Relaxed structures: Pd5Se

Films of Pd5Se with (010) faces were cut to different thicknesses. Each has the bulk's composition, and bare surfaces. The in-plane lattice was held at the bulk's, and all atoms relaxed.

Pd5Se (C2/m), relaxed in PBEsol:
{"group": "C2/m", "cell": {"a": 9.145, "b": 4.336, "c": 5.382, "beta": 122.9}, "sites": [["Pd", "2a", 0, 0, 0], ["Pd", "4i", 0.1433, 0.5, 0.794], ["Pd", "4i", 0.1904, 0.5, 0.3252], ["Se", "2c", 0, 0, 0.5]]}

Pd5Se (C2/m), relaxed in r2SCAN+D3(BJ):
{"group": "C2/m", "cell": {"a": 9.161, "b": 4.356, "c": 5.398, "beta": 122.84}, "sites": [["Pd", "2a", 0, 0, 0], ["Pd", "4i", 0.1424, 0.5, 0.7945], ["Pd", "4i", 0.1914, 0.5, 0.3261], ["Se", "2c", 0, 0, 0.5]]}

The (010) surface of Pd5Se (C2/m), 4.3 Å film, relaxed in r2SCAN:
12
Lattice="7.7661 -0.0167 0 -0.3049 5.4244 0 0 0 15.168" pbc="T T F"
Se 3.883 -0.008 6.414
Pd 6.222 0.752 6.416
Pd 1.239 4.655 6.416
Pd 3.731 2.704 6.609
Pd 0.952 1.906 6.706
Pd 6.509 3.502 6.706
Pd 2.778 0.798 8.462
Pd 4.683 4.61 8.462
Pd 0 0 8.559
Pd 5.274 1.935 8.752
Se -0.152 2.712 8.754
Pd 2.187 3.473 8.752

The (010) surface of Pd5Se (C2/m), 4.3 Å film, relaxed in PBEsol:
12
Lattice="7.6896 -0.0001 0 -0.2903 5.3746 0 0 0 15.168" pbc="T T F"
Se 3.845 0 6.414
Pd 6.165 0.763 6.427
Pd 1.234 4.611 6.427
Pd 3.7 2.687 6.622
Pd 0.954 1.889 6.715
Pd 6.446 3.485 6.715
Pd 0 0 8.546
Pd 2.746 0.798 8.453
Pd 4.653 4.576 8.453
Pd 5.224 1.924 8.741
Pd 2.175 3.451 8.741
Se -0.145 2.687 8.755

The (010) surface of Pd5Se (C2/m), 4.3 Å film, relaxed in r2SCAN+D3(BJ):
12
Lattice="7.7087 -0.0074 0 -0.2962 5.3899 0 0 0 15.168" pbc="T T F"
Se 3.854 -0.004 6.409
Pd 6.184 0.754 6.409
Pd 1.228 4.629 6.409
Pd 3.706 2.691 6.597
Pd 0.954 1.897 6.698
Pd 6.458 3.485 6.698
Pd 2.752 0.794 8.47
Pd 4.661 4.588 8.47
Pd 0 0 8.571
Pd 5.231 1.93 8.759
Se -0.148 2.695 8.759
Pd 2.182 3.452 8.759

The (010) surface of Pd5Se (C2/m), 6.5 Å film, relaxed in r2SCAN:
18
Lattice="7.7661 -0.0167 0 -0.3049 5.4244 0 0 0 17.3361" pbc="T T F"
Pd 6.226 0.712 6.418
Pd 1.235 4.696 6.418
Se 3.883 -0.008 6.491
Pd 3.731 2.704 6.559
Pd 0.976 1.882 6.66
Pd 6.485 3.526 6.66
Pd 0 0 8.668
Pd 2.742 0.839 8.668
Pd 5.3 1.897 8.668
Se -0.152 2.712 8.668
Pd 2.161 3.511 8.668
Pd 4.719 4.569 8.668
Pd 0.976 1.882 10.676
Pd 6.485 3.526 10.676
Se 3.883 -0.008 10.845
Pd 3.731 2.704 10.777
Pd 6.226 0.712 10.918
Pd 1.235 4.696 10.918

The (010) surface of Pd5Se (C2/m), 6.5 Å film, relaxed in PBEsol:
18
Lattice="7.6896 -0.0001 0 -0.2903 5.3746 0 0 0 17.3361" pbc="T T F"
Pd 6.173 0.732 6.444
Pd 1.227 4.643 6.444
Se 3.845 0 6.508
Pd 3.7 2.687 6.581
Pd 0.981 1.867 6.674
Pd 6.418 3.508 6.674
Pd 0 0 8.668
Pd 2.707 0.828 8.668
Pd 5.235 1.896 8.668
Se -0.145 2.687 8.668
Pd 2.165 3.479 8.668
Pd 4.693 4.547 8.668
Pd 0.981 1.867 10.662
Pd 6.418 3.508 10.662
Se 3.845 0 10.828
Pd 3.7 2.687 10.755
Pd 6.173 0.732 10.893
Pd 1.227 4.643 10.893

The (010) surface of Pd5Se (C2/m), 6.5 Å film, relaxed in r2SCAN+D3(BJ):
18
Lattice="7.7087 -0.0074 0 -0.2962 5.3899 0 0 0 17.3361" pbc="T T F"
Pd 6.188 0.719 6.41
Pd 1.225 4.663 6.41
Se 3.854 -0.004 6.483
Pd 3.706 2.691 6.547
Pd 0.979 1.874 6.653
Pd 6.434 3.508 6.653
Pd 0 0 8.668
Pd 2.717 0.835 8.668
Pd 5.255 1.891 8.668
Se -0.148 2.695 8.668
Pd 2.158 3.491 8.668
Pd 4.696 4.548 8.668
Pd 0.979 1.874 10.683
Pd 6.434 3.508 10.683
Pd 3.706 2.691 10.789
Se 3.854 -0.004 10.853
Pd 6.188 0.719 10.926
Pd 1.225 4.663 10.926

The (010) surface of Pd5Se (C2/m), 8.7 Å film, relaxed in r2SCAN:
24
Lattice="7.7661 -0.0167 0 -0.3049 5.4244 0 0 0 19.5041" pbc="T T F"
Se 3.883 -0.008 6.395
Pd 6.217 0.732 6.434
Pd 1.244 4.676 6.434
Pd 3.731 2.704 6.511
Pd 0.957 1.882 6.649
Pd 6.505 3.526 6.649
Pd 0 0 8.635
Pd 2.756 0.811 8.582
Pd 4.705 4.597 8.582
Pd 5.258 1.974 8.685
Se -0.152 2.712 8.694
Pd 2.203 3.434 8.685
Se 3.883 -0.008 10.811
Pd 6.239 0.714 10.819
Pd 1.222 4.694 10.819
Pd 0.974 1.893 10.922
Pd 3.731 2.704 10.87
Pd 6.487 3.515 10.922
Pd 2.774 0.822 12.855
Pd 4.687 4.586 12.855
Pd 0 0 12.993
Pd 5.28 1.955 13.07
Se -0.152 2.712 13.109
Pd 2.181 3.452 13.07

The (010) surface of Pd5Se (C2/m), 8.7 Å film, relaxed in PBEsol:
24
Lattice="7.6896 -0.0001 0 -0.2903 5.3746 0 0 0 19.5041" pbc="T T F"
Se 3.845 0 6.434
Pd 6.161 0.755 6.469
Pd 3.7 2.687 6.545
Pd 1.239 4.62 6.469
Pd 0.961 1.866 6.678
Pd 6.438 3.508 6.678
Pd 0 0 8.632
Pd 2.71 0.796 8.594
Pd 4.689 4.579 8.594
Pd 5.189 1.97 8.701
Se -0.145 2.687 8.718
Pd 2.21 3.405 8.701
Se 3.845 0 10.786
Pd 6.2 0.718 10.803
Pd 1.199 4.657 10.803
Pd 0.989 1.892 10.91
Pd 3.7 2.687 10.872
Pd 6.41 3.483 10.91
Pd 2.738 0.821 12.826
Pd 4.661 4.554 12.826
Pd 0 0 12.959
Pd 5.229 1.932 13.036
Pd 2.171 3.442 13.036
Se -0.145 2.687 13.07

The (010) surface of Pd5Se (C2/m), 8.7 Å film, relaxed in r2SCAN+D3(BJ):
24
Lattice="7.7087 -0.0074 0 -0.2962 5.3899 0 0 0 19.5041" pbc="T T F"
Se 3.854 -0.004 6.394
Pd 6.179 0.737 6.431
Pd 1.234 4.645 6.431
Pd 3.706 2.691 6.508
Pd 0.96 1.873 6.651
Pd 6.453 3.51 6.651
Pd 0 0 8.638
Pd 2.728 0.809 8.597
Pd 4.685 4.574 8.597
Pd 5.215 1.961 8.683
Se -0.148 2.695 8.7
Pd 2.197 3.422 8.683
Se 3.854 -0.004 10.805
Pd 6.2 0.723 10.821
Pd 1.213 4.659 10.821
Pd 0.978 1.883 10.907
Pd 3.706 2.691 10.866
Pd 6.434 3.5 10.907
Pd 2.746 0.818 12.853
Pd 4.666 4.564 12.853
Pd 0 0 12.996
Pd 5.236 1.947 13.073
Se -0.148 2.695 13.11
Pd 2.176 3.436 13.073

The (010) surface of Pd5Se (C2/m), 10.8 Å film, relaxed in r2SCAN:
30
Lattice="7.7661 -0.0167 0 -0.3049 5.4244 0 0 0 21.6722" pbc="T T F"
Se 3.883 -0.008 6.414
Pd 6.225 0.726 6.416
Pd 1.236 4.682 6.416
Pd 3.731 2.704 6.526
Pd 0.973 1.888 6.628
Pd 6.488 3.52 6.628
Pd 0 0 8.63
Pd 2.744 0.82 8.61
Se -0.152 2.712 8.643
Pd 4.717 4.587 8.61
Pd 5.272 1.947 8.67
Pd 2.189 3.461 8.67
Se 3.883 -0.008 10.836
Pd 6.249 0.688 10.836
Pd 0.995 1.895 10.836
Pd 3.731 2.704 10.836
Pd 6.466 3.512 10.836
Pd 1.212 4.72 10.836
Pd 0 0 13.042
Pd 5.272 1.947 13.002
Se -0.152 2.712 13.029
Pd 2.189 3.461 13.002
Pd 2.744 0.82 13.062
Pd 4.717 4.587 13.062
Pd 0.973 1.888 15.044
Pd 6.488 3.52 15.044
Pd 3.731 2.704 15.146
Se 3.883 -0.008 15.258
Pd 6.225 0.726 15.256
Pd 1.236 4.682 15.256

The (010) surface of Pd5Se (C2/m), 10.8 Å film, relaxed in PBEsol:
30
Lattice="7.6896 -0.0001 0 -0.2903 5.3746 0 0 0 21.6722" pbc="T T F"
Se 3.845 0 6.468
Pd 6.172 0.743 6.462
Pd 1.228 4.631 6.462
Pd 3.7 2.687 6.573
Pd 0.978 1.873 6.668
Pd 6.422 3.501 6.668
Pd 0 0 8.646
Pd 2.705 0.812 8.633
Pd 4.694 4.562 8.633
Pd 5.21 1.936 8.695
Se -0.145 2.687 8.675
Pd 2.189 3.438 8.695
Se 3.845 0 10.836
Pd 6.209 0.7 10.836
Pd 1.007 1.887 10.836
Pd 3.7 2.687 10.836
Pd 6.392 3.487 10.836
Pd 1.19 4.674 10.836
Pd 0 0 13.027
Pd 2.705 0.812 13.039
Pd 5.21 1.936 12.977
Se -0.145 2.687 12.997
Pd 2.189 3.438 12.977
Pd 4.694 4.562 13.039
Pd 0.978 1.873 15.004
Pd 6.422 3.501 15.004
Pd 3.7 2.687 15.099
Se 3.845 0 15.204
Pd 6.172 0.743 15.211
Pd 1.228 4.631 15.211

The (010) surface of Pd5Se (C2/m), 10.8 Å film, relaxed in r2SCAN+D3(BJ):
30
Lattice="7.7087 -0.0074 0 -0.2962 5.3899 0 0 0 21.6722" pbc="T T F"
Se 3.854 -0.004 6.418
Pd 6.187 0.732 6.419
Pd 1.226 4.651 6.419
Pd 3.706 2.691 6.524
Pd 0.975 1.878 6.634
Pd 6.437 3.504 6.634
Pd 0 0 8.637
Pd 2.718 0.817 8.625
Pd 4.695 4.565 8.625
Pd 5.228 1.937 8.674
Se -0.148 2.695 8.653
Pd 2.184 3.445 8.674
Se 3.854 -0.004 10.836
Pd 6.211 0.699 10.836
Pd 0.999 1.884 10.836
Pd 3.706 2.691 10.836
Pd 6.414 3.498 10.836
Pd 1.201 4.683 10.836
Pd 0 0 13.036
Pd 2.718 0.817 13.048
Pd 5.228 1.937 12.998
Se -0.148 2.695 13.02
Pd 2.184 3.445 12.998
Pd 4.695 4.565 13.048
Pd 0.975 1.878 15.038
Pd 6.437 3.504 15.038
Pd 3.706 2.691 15.148
Se 3.854 -0.004 15.254
Pd 6.187 0.732 15.254
Pd 1.226 4.651 15.254
